Relaxed structures: TaAl

Films of TaAl were cut with (001), (100), (110) or (101) faces. Each has the bulk's composition, and bare surfaces. Indices refer to the conventional cell of the ordered crystal (I41/amd). On the cubic axes of the simpler crystal in which Al and Ta aren't told apart, (001) is of the type {100}, (100) is of the type {100}, (110) is of the type {110} and (101) is of the type {210}. The in-plane lattice was held at the bulk's, and all atoms relaxed.

TaAl (I41/amd), relaxed in r2SCAN:
{"group": "I4_1/amd", "origin": 2, "cell": {"a": 3.931, "c": 8.623}, "sites": [["Al", "4a", 0, 0.25, 0.875], ["Ta", "4b", 0, 0.25, 0.375]]}

TaAl (I41/amd), relaxed in PBEsol:
{"group": "I4_1/amd", "origin": 2, "cell": {"a": 3.914, "c": 8.592}, "sites": [["Al", "4a", 0, 0.25, 0.875], ["Ta", "4b", 0, 0.25, 0.375]]}

The (001) surface of TaAl (I41/amd), 10.7 Å film, relaxed in r2SCAN:
10
Lattice="3.9305 0 0 0 3.9305 0 0 0 21.5919" pbc="T T F"
Al 1.965 1.965 6.489
Ta 0 0 6.602
Al 1.965 0 8.623
Ta 0 1.965 8.594
Al 0 0 10.796
Ta 1.965 1.965 10.796
Ta 1.965 0 12.997
Al 0 1.965 12.969
Ta 0 0 14.99
Al 1.965 1.965 15.103

The (001) surface of TaAl (I41/amd), 10.7 Å film, relaxed in PBEsol:
10
Lattice="3.9143 0 0 0 3.9143 0 0 0 21.5919" pbc="T T F"
Al 1.957 1.957 6.482
Ta 0 0 6.625
Al 1.957 0 8.632
Ta 0 1.957 8.603
Al 0 0 10.796
Ta 1.957 1.957 10.796
Ta 1.957 0 12.989
Al 0 1.957 12.96
Ta 0 0 14.966
Al 1.957 1.957 15.11

The (100) surface of TaAl (I41/amd), 9.8 Å film, relaxed in r2SCAN:
20
Lattice="8.6235 0 0 0 3.9305 0 0 0 20.8287" pbc="T T F"
Al 2.086 0 6.466
Al 4.382 1.965 6.466
Ta 6.446 0 6.585
Ta 0.021 1.965 6.585
Ta 4.311 0 8.44
Ta 2.157 1.965 8.44
Al 8.607 0 8.46
Al 6.484 1.965 8.46
Al 2.166 0 10.414
Ta 6.46 0 10.414
Ta 0.008 1.965 10.414
Al 4.302 1.965 10.414
Ta 4.311 0 12.389
Al 8.607 0 12.369
Ta 2.157 1.965 12.389
Al 6.484 1.965 12.369
Ta 6.446 0 14.243
Ta 0.021 1.965 14.243
Al 2.086 0 14.362
Al 4.382 1.965 14.362

The (100) surface of TaAl (I41/amd), 9.8 Å film, relaxed in PBEsol:
20
Lattice="8.5923 0 0 0 3.9143 0 0 0 20.8287" pbc="T T F"
Al 2.072 0 6.459
Al 4.372 1.957 6.459
Ta 6.432 0 6.611
Ta 0.012 1.957 6.611
Ta 4.294 0 8.432
Ta 2.15 1.957 8.432
Al 8.574 0 8.473
Al 6.463 1.957 8.473
Al 2.161 0 10.414
Ta 6.43 0 10.414
Ta 0.014 1.957 10.414
Al 4.283 1.957 10.414
Ta 4.294 0 12.397
Al 8.574 0 12.356
Ta 2.15 1.957 12.397
Al 6.463 1.957 12.356
Ta 6.432 0 14.217
Ta 0.012 1.957 14.217
Al 2.072 0 14.369
Al 4.372 1.957 14.369

The (110) surface of TaAl (I41/amd), 11.1 Å film, relaxed in r2SCAN:
16
Lattice="5.1299 0.001 0 -2.1193 4.6716 0 0 0 22.6876" pbc="T T F"
Al -1.06 2.336 6.449
Ta 2.565 0.001 6.653
Al 1.505 2.336 7.748
Ta 0 0 7.897
Al 2.565 0.001 9.301
Ta -1.06 2.336 9.263
Ta 1.505 2.336 10.637
Al 0 0 10.666
Al -1.06 2.336 12.021
Ta 2.565 0.001 12.051
Ta 0 0 13.425
Al 1.505 2.336 13.387
Ta -1.06 2.336 14.791
Al 2.565 0.001 14.94
Ta 1.505 2.336 16.035
Al 0 0 16.239

The (110) surface of TaAl (I41/amd), 11.1 Å film, relaxed in PBEsol:
16
Lattice="5.1106 -0.0001 0 -2.1124 4.6536 0 0 0 22.6876" pbc="T T F"
Al -1.056 2.327 6.458
Ta 2.555 0 6.683
Al 1.499 2.327 7.762
Ta 0 0 7.915
Al 2.555 0 9.313
Ta -1.056 2.327 9.267
Ta 1.499 2.327 10.638
Al 0 0 10.671
Ta 2.555 0 12.05
Al -1.056 2.327 12.017
Ta 0 0 13.421
Al 1.499 2.327 13.375
Ta -1.056 2.327 14.773
Al 2.555 0 14.926
Ta 1.499 2.327 16.005
Al 0 0 16.229

The (101) surface of TaAl (I41/amd), 10.7 Å film, relaxed in r2SCAN:
12
Lattice="3.9305 0 0 -1.9652 4.7385 0 0 0 22.7958" pbc="T T F"
Al 1.965 2.142 6.643
Ta 0 3.949 7.382
Ta 0 1.119 8.31
Al 1.965 3.131 9.155
Al 1.965 0.313 10.052
Ta 0 2.303 10.938
Ta 1.965 4.25 11.858
Al 1.965 1.501 12.744
Al 0 3.421 13.641
Ta 0 0.695 14.486
Ta 1.965 2.603 15.414
Al 0 4.411 16.153

The (101) surface of TaAl (I41/amd), 10.7 Å film, relaxed in PBEsol:
12
Lattice="3.9143 0 0 -1.9572 4.7209 0 0 0 22.7958" pbc="T T F"
Al 1.957 2.133 6.641
Ta 0 3.939 7.415
Ta 0 1.115 8.321
Al 1.957 3.12 9.164
Al 1.957 0.313 10.06
Ta 0 2.293 10.936
Ta 1.957 4.235 11.86
Al 1.957 1.494 12.736
Al 0 3.408 13.631
Ta 0 0.692 14.475
Ta 1.957 2.589 15.381
Al 0 4.395 16.154
